Relaxed structures: Co3AuN

One point defect at a time was put into Co3AuN: Co vacancy; Au vacancy. The perfect cell has 35 atoms. Its lattice was held, and the atoms relaxed.

Co3AuN (Pm-3m), spin-polarized, relaxed in r2SCAN:
{"group": "Pm-3m", "cell": {"a": 3.823}, "sites": [["Au", "1a", 0, 0, 0], ["Co", "3c", 0, 0.5, 0.5], ["N", "1b", 0.5, 0.5, 0.5]]}

A neutral Co vacancy in Co3AuN (Pm-3m), 35-atom cell, spin-polarized, relaxed in r2SCAN:
34
Lattice="3.8228 -3.8228 -3.8228 -3.8228 0 -7.6456 0 7.6456 -3.8228" pbc="T T T"
Co 0.004 1.933 -13.386
Co -1.895 1.911 -11.459
Au -0.001 3.859 -11.503
Co -1.933 5.745 -11.499
Au -0.014 -3.783 -11.437
Au 0.001 -0.036 -11.434
Co -0.004 1.89 -9.551
N 1.902 1.897 -9.562
Co -1.911 3.823 -9.557
Co 1.898 3.822 -9.562
N -1.91 5.748 -9.576
Co -1.937 -0.028 -9.548
N -1.912 1.898 -9.538
Co 1.935 -1.915 -7.672
Au 0.014 -0.04 -7.677
Au -0.004 3.821 -7.654
Co -1.928 5.735 -7.655
Co -1.89 1.9 -7.615
Co 1.911 1.911 -7.646
Co 0.001 -1.91 -5.749
N 1.911 -1.911 -5.734
Co -1.886 0.028 -5.743
Co 1.925 0 -5.729
N -1.881 1.906 -5.734
Co 0.01 1.918 -5.729
N 1.921 1.925 -5.729
Co -1.896 3.787 -5.736
Co 1.896 3.859 -5.732
Co -0.01 5.728 -5.74
N 1.881 5.74 -5.735
Co 1.887 -1.908 -3.796
Au 0 0 -3.823
Au 0.004 3.825 -3.814
Co -0.001 1.91 -1.896

A neutral Co vacancy in Co3AuN (Pm-3m), 35-atom cell, spin-polarized, relaxed in PBEsol:
34
Lattice="3.7767 -3.7767 -3.7767 -3.7767 0 -7.5534 0 7.5534 -3.7767" pbc="T T T"
Co 0.006 1.915 -13.227
Au -0.001 3.815 -11.364
Co -1.903 5.682 -11.356
Au -0.016 -3.74 -11.297
Au 0.001 -0.038 -11.296
Co -1.861 1.889 -11.324
N -1.887 5.676 -9.457
Co -1.91 -0.025 -9.426
N -1.889 1.877 -9.427
Co -0.006 1.862 -9.434
N 1.868 1.875 -9.445
Co -1.888 3.777 -9.442
Co 1.882 3.777 -9.448
Co 1.902 -1.892 -7.578
Au 0.016 -0.036 -7.587
Co 1.888 1.888 -7.553
Au -0.005 3.775 -7.568
Co -1.915 5.665 -7.559
Co -1.873 1.872 -7.527
Co 0.001 -1.881 -5.685
N 1.888 -1.888 -5.665
Co -1.867 0.025 -5.681
Co 1.895 0 -5.659
N -1.847 1.885 -5.663
Co 0.002 1.901 -5.652
N 1.909 1.902 -5.662
Co -1.877 3.746 -5.667
Co 1.877 3.807 -5.663
Co -0.002 5.653 -5.678
N 1.847 5.668 -5.667
Co 1.875 -1.884 -3.752
Au 0 0 -3.777
Au 0.005 3.778 -3.762
Co -0.001 1.881 -1.868

A neutral Au vacancy in Co3AuN (Pm-3m), 35-atom cell, spin-polarized, relaxed in r2SCAN:
{"group": "R-3", "cell": {"a": 14.304, "c": 6.621}, "sites": [["Au", "18f", 0.0471, 0.8102, 0.6684], ["Co", "9e", 0, 0.5, 0], ["Co", "18f", 0.0235, 0.9055, 0.3314], ["Co", "18f", 0.0239, 0.4049, 0.3328], ["Co", "18f", 0.0712, 0.2132, 0.9998], ["N", "3b", 0, 0, 0.5], ["N", "18f", 0.0473, 0.8109, 0.166]]}

A neutral Au vacancy in Co3AuN (Pm-3m), 35-atom cell, spin-polarized, relaxed in PBEsol:
{"group": "R-3", "cell": {"a": 14.131, "c": 6.541}, "sites": [["Au", "18f", 0.0477, 0.8103, 0.6671], ["Co", "9e", 0, 0.5, 0], ["Co", "18f", 0.0233, 0.9065, 0.3282], ["Co", "18f", 0.0237, 0.4044, 0.3331], ["Co", "18f", 0.0703, 0.2111, 0.0002], ["N", "3b", 0, 0, 0.5], ["N", "18f", 0.0473, 0.8107, 0.166]]}
